Tetragonal PdPtNi6 from first principles

This crystal was built from FePtNi6 (P4/mmm; itself made from Ni3Fe by substitution) by replacing Fe by Pd.

PBEsol: plane-wave DFT (our DFT code), gave the structure
PET-OMat-S: machine-learned potential, relaxed for itself
r2SCAN: meta-GGA DFT (VASP), at the PBEsol geometry

Computing times, on virtual CPUs of a shared Intel Xeon (Granite Rapids) server
Method | k-points | One run
PBEsol (our DFT code) | 10×10×5 | 3.2 min on 2 CPUs
r2SCAN (VASP) | 10×10×5 | not given
PET-OMat-S | n/a | under 1 s on 1 CPU
One run is the wall time to compute the 8-atom cell from scratch, at fixed geometry with those k-points, plus any analysis of its bands, orbitals and charges, which differs between methods.

The density of states is a broadened average over interpolated bands, and can be 20% or more from the value at the Fermi level itself. The spins were started parallel, and another order may lie lower.

Property | Method and value
Formation energy (eV/atom) | PBEsol gives −0.015, PET-OMat-S gives −0.025
Spin moment per atom (μB) | PBEsol gives 0.61, r2SCAN gives 0.68
Volume per atom (Å³) | PBEsol gives 11.61, PET-OMat-S gives 12.06
Bulk modulus (GPa) | PET-OMat-S gives 197
Density of states at E_F (states/eV per atom) | PBEsol gives 1.58, r2SCAN gives 1.24

It has no band gap in PBEsol, and the states at the Fermi level are mainly Ni d.

At 0 K, PET-OMat-S finds no imaginary vibration in a supercell of 32 atoms.

data_PdPtNi6
_symmetry_space_group_name_H-M 'P4/mmm'
_symmetry_Int_Tables_number 123
_cell_length_a 3.594
_cell_length_b 3.594
_cell_length_c 7.188
_cell_angle_alpha 90
_cell_angle_beta 90
_cell_angle_gamma 90
loop_
_atom_site_label
_atom_site_fract_x
_atom_site_fract_y
_atom_site_fract_z
Pd1 0 0 0.5
Ni1 0 0.5 0.2498
Ni2 0.5 0.5 0
Ni3 0.5 0.5 0.5
Pt1 0 0 0